Tetragonal MgLuIn3Ga3 from first principles

The starting structure is that of LuIn3 (Pm-3m), with half of the In replaced by Ga and half of the Lu replaced by Mg in one ordered arrangement.

We optimised the atoms and lattice with plane-wave PBEsol in VASP, keeping the symmetry. For comparison we relaxed it with the machine-learned potential PET-OMat-S.

Computing times, on virtual CPUs of a shared server
Method | k-points | One run
PBEsol (VASP) | 8×8×4 | 3.8 min on 1 CPU
PET-OMat-S | n/a | under 1 s on 1 CPU
One run is the wall time to compute the 8-atom cell from scratch, at fixed geometry with those k-points, plus any analysis of its bands, orbitals and charges, which differs between methods.

The density of states is a broadened average over interpolated bands, and can be 20% or more from the value at the Fermi level itself.

data_MgLuIn3Ga3
_symmetry_space_group_name_H-M 'P-4m2'
_symmetry_Int_Tables_number 115
_cell_length_a 4.413
_cell_length_b 4.413
_cell_length_c 8.5
_cell_angle_alpha 90
_cell_angle_beta 90
_cell_angle_gamma 90
loop_
_atom_site_label
_atom_site_fract_x
_atom_site_fract_y
_atom_site_fract_z
Mg1 0 0 0
Ga1 0.5 0.5 0
Ga2 0 0.5 0.2424
In1 0.5 0 0.2354
In2 0.5 0.5 0.5
Lu1 0 0 0.5

At 0 K, PET-OMat-S finds no imaginary vibration in a supercell of 32 atoms.

Method | Formation energy (eV/atom) | Volume per atom (Å³) | Bulk modulus (GPa) | Density of states at E_F (states/eV per atom)
PBEsol | −0.206 | 20.69 | n/a | 0.44
PET-OMat-S | −0.192 | 21.93 | 53 | n/a

It has no band gap in PBEsol.